Relaxed structures: PtPdSe4

In PtPdSe4, one Se atom in 16 (next to 1 Pd and 2 Pt) was replaced by P or I. All runs used one cell of 24 atoms, in which the atoms and the lattice relaxed.

P substituting for Se (next to 1 Pd and 2 Pt) in PtPdSe4 (P2/m), 1 in 16, relaxed in PBE+D3(BJ) (VASP):
24
Lattice="-4.6512 0 6.5008 4.7707 0 6.5895 -4.7109 7.5035 -0.0443" pbc="T T T"
Se -3.386 5.629 0.989
Se -1.194 0.036 2.167
Se -1.194 3.716 2.167
Pd 0.086 1.876 3.225
Pd -4.682 5.633 3.227
Se -3.397 3.763 4.296
Se 1.278 0.015 4.378
Se -5.974 5.632 5.453
Se -1.263 5.623 5.498
Se -1.396 1.876 5.688
Pt -4.591 0.04 6.496
Pt -4.591 3.712 6.496
Pt 0.032 0.001 6.57
Pt 0.032 3.751 6.57
P -3.349 1.876 7.398
Se -3.326 5.626 7.534
Se 1.354 1.876 7.623
Se -1.212 3.757 8.744
Se -5.923 7.499 8.699
Pd 0.086 1.876 9.817
Pd -4.623 5.622 9.772
Se -3.338 7.492 10.841
Se -3.373 3.737 10.879
Se -1.154 1.876 12.024

I substituting for Se (next to 1 Pd and 2 Pt) in PtPdSe4 (P2/m), 1 in 16, relaxed in PBE+D3(BJ) (VASP):
24
Lattice="-4.8477 0 6.5804 4.8152 0 6.5561 -4.8314 7.5808 0.0121" pbc="T T T"
Se -3.54 5.676 1.076
Se -1.3 3.794 2.161
Se -6.131 7.577 2.173
Pd -0.031 1.895 3.315
Pd -4.838 5.724 3.301
Se 1.257 0.018 4.415
Se -3.581 3.829 4.399
Se -1.296 1.895 5.477
Se -1.35 5.646 5.492
Se -6.181 5.725 5.504
Pt -4.886 3.843 6.547
Pt -0.054 7.529 6.535
Pt -0.02 0.01 6.58
Pt -0.02 3.781 6.58
I -3.39 1.895 7.641
Se -3.556 5.695 7.644
Se 1.292 1.895 7.657
Se -1.254 3.83 8.772
Se -6.085 7.541 8.784
Pd -0.013 1.895 9.857
Pd -4.854 5.648 9.869
Se -3.591 3.772 10.995
Se -3.597 7.542 10.967
Se -1.35 1.895 12.043
